Relaxed structures: La5SiTe4

Films of La5SiTe4 were cut with (001), (100) or (110) faces. Each has the bulk's composition, and bare surfaces. Indices refer to the conventional cell of the ordered crystal (I4/m). On the cubic axes of the simpler crystal in which Si and Te aren't told apart, (001) is of the type {100}, (100) is of the type {310} and (110) is of the type {210}. The in-plane lattice was held at the bulk's, and all atoms relaxed.

The (001) surface of La5SiTe4 (I4/m), 12.7 Å film, relaxed in r2SCAN:
40
Lattice="10.2187 0 0 0 10.2187 0 0 0 22.5117" pbc="T T F"
Te 4.128 2.016 6.24
Te 8.203 4.128 6.24
Te 2.016 6.09 6.24
Te 6.09 8.203 6.24
Si 0 0 6.582
La 7.365 0.97 6.584
La 0.97 2.854 6.584
La 9.248 7.365 6.584
La 2.854 9.248 6.584
La 5.109 5.109 6.738
La 4.124 2.241 9.607
La 7.978 4.124 9.607
La 2.241 6.095 9.607
La 6.095 7.978 9.607
La 0 0 9.744
Te 7.116 0.955 9.687
Te 0.955 3.103 9.687
Si 5.109 5.109 9.655
Te 9.264 7.116 9.687
Te 3.103 9.264 9.687
Te 4.154 2.007 12.824
Te 8.212 4.154 12.824
La 5.109 5.109 12.768
Te 2.007 6.064 12.824
Te 6.064 8.212 12.824
Si 0 0 12.857
La 7.35 0.985 12.904
La 0.985 2.869 12.904
La 9.234 7.35 12.904
La 2.869 9.234 12.904
La 0 0 15.774
La 4.139 2.255 15.927
La 7.963 4.139 15.927
Si 5.109 5.109 15.93
La 2.255 6.08 15.927
La 6.08 7.963 15.927
Te 7.125 0.981 16.271
Te 0.981 3.093 16.271
Te 9.238 7.125 16.271
Te 3.093 9.238 16.271

The (001) surface of La5SiTe4 (I4/m), 12.7 Å film, relaxed in PBEsol:
40
Lattice="10.0472 0 0 0 10.0472 0 0 0 22.5117" pbc="T T F"
Te 4.063 1.981 6.314
Te 8.066 4.063 6.314
Te 1.981 5.984 6.314
Te 5.984 8.066 6.314
Si 0 0 6.668
La 7.213 0.968 6.657
La 0.968 2.834 6.657
La 9.079 7.213 6.657
La 2.834 9.079 6.657
La 5.024 5.024 6.786
La 4.044 2.176 9.631
La 7.871 4.044 9.631
La 2.176 6.003 9.631
La 6.003 7.871 9.631
Te 6.997 0.94 9.717
Te 0.94 3.05 9.717
Si 5.024 5.024 9.681
Te 9.107 6.997 9.717
Te 3.05 9.107 9.717
La 0 0 9.755
Si 0 0 12.831
Te 4.084 1.973 12.794
Te 8.074 4.084 12.794
La 5.024 5.024 12.756
Te 1.973 5.964 12.794
Te 5.964 8.074 12.794
La 7.2 0.98 12.88
La 0.98 2.847 12.88
La 9.067 7.2 12.88
La 2.847 9.067 12.88
La 0 0 15.726
Si 5.024 5.024 15.844
La 4.055 2.189 15.855
La 7.858 4.055 15.855
La 2.189 5.992 15.855
La 5.992 7.858 15.855
Te 7.004 0.961 16.198
Te 0.961 3.043 16.198
Te 9.087 7.004 16.198
Te 3.043 9.087 16.198

The (100) surface of La5SiTe4 (I4/m), 10.0 Å film, relaxed in r2SCAN:
20
Lattice="6.4474 0 0 0 10.2187 0 0 0 22.4011" pbc="T T F"
Te 0 0.896 6.454
La 3.224 0.828 6.853
Te 3.224 8.057 7.507
La 0 7.995 7.791
Si 0 5.175 8.725
La 3.224 5.17 8.787
La 0 2.298 9.504
Te 3.224 2.052 9.702
Te 0 9.28 10.627
La 3.224 9.203 10.798
La 0 6.125 11.603
Te 3.224 6.048 11.775
Te 0 3.057 12.699
La 3.224 2.811 12.897
La 0 10.158 13.614
Si 3.224 10.153 13.676
La 3.224 7.333 14.61
Te 0 7.271 14.894
La 0 4.281 15.548
Te 3.224 4.213 15.948

The (100) surface of La5SiTe4 (I4/m), 10.0 Å film, relaxed in PBEsol:
20
Lattice="6.3422 0 0 0 10.0472 0 0 0 22.4011" pbc="T T F"
Te 0 0.899 6.53
La 3.171 0.833 6.92
Te 3.171 7.922 7.57
La 0 7.898 7.842
Si 0 5.086 8.76
La 3.171 5.068 8.816
La 0 2.214 9.556
Te 3.171 2.014 9.74
Te 0 9.129 10.649
La 3.171 9.037 10.78
La 0 6.034 11.621
Te 3.171 5.942 11.752
Te 0 3.01 12.661
La 3.171 2.809 12.845
La 0 10.002 13.586
Si 3.171 9.985 13.642
La 3.171 7.173 14.559
Te 0 7.149 14.831
La 0 4.19 15.481
Te 3.171 4.124 15.872

The (110) surface of La5SiTe4 (I4/m), 14.2 Å film, relaxed in r2SCAN:
20
Lattice="6.4474 0 0 -3.2237 7.2257 0 0 0 25.756" pbc="T T F"
Te 3.224 1.575 6.292
La 0 1.447 6.75
Te 0 4.402 7.701
La 3.224 4.398 8.062
La 3.224 0.028 9.214
Si 3.224 7.209 9.243
La 0 2.72 10.608
Te 3.224 2.861 10.83
La 3.224 5.911 11.976
Te 0 5.725 12.111
Te 0 1.501 13.645
La 3.224 1.315 13.78
Te 3.224 4.365 14.926
La 0 4.506 15.148
Si 3.224 0.017 16.513
La 3.224 7.198 16.542
La 3.224 2.828 17.694
Te 0 2.824 18.055
La 0 5.778 19.006
Te 3.224 5.651 19.464

The (110) surface of La5SiTe4 (I4/m), 14.2 Å film, relaxed in PBEsol:
20
Lattice="6.3422 0 0 -3.1711 7.1045 0 0 0 25.756" pbc="T T F"
Te 3.171 1.535 6.399
La 0 1.431 6.83
Te 0 4.342 7.775
La 3.171 4.313 8.13
La 3.171 0.03 9.291
Si 3.171 7.089 9.305
La 0 2.704 10.656
Te 3.171 2.819 10.864
La 3.171 5.803 12.026
Te 0 5.623 12.127
Te 0 1.482 13.629
La 3.171 1.302 13.73
Te 3.171 4.286 14.892
La 0 4.4 15.1
Si 3.171 0.016 16.451
La 3.171 7.075 16.465
La 3.171 2.791 17.626
Te 0 2.762 17.981
La 0 5.673 18.926
Te 3.171 5.57 19.357
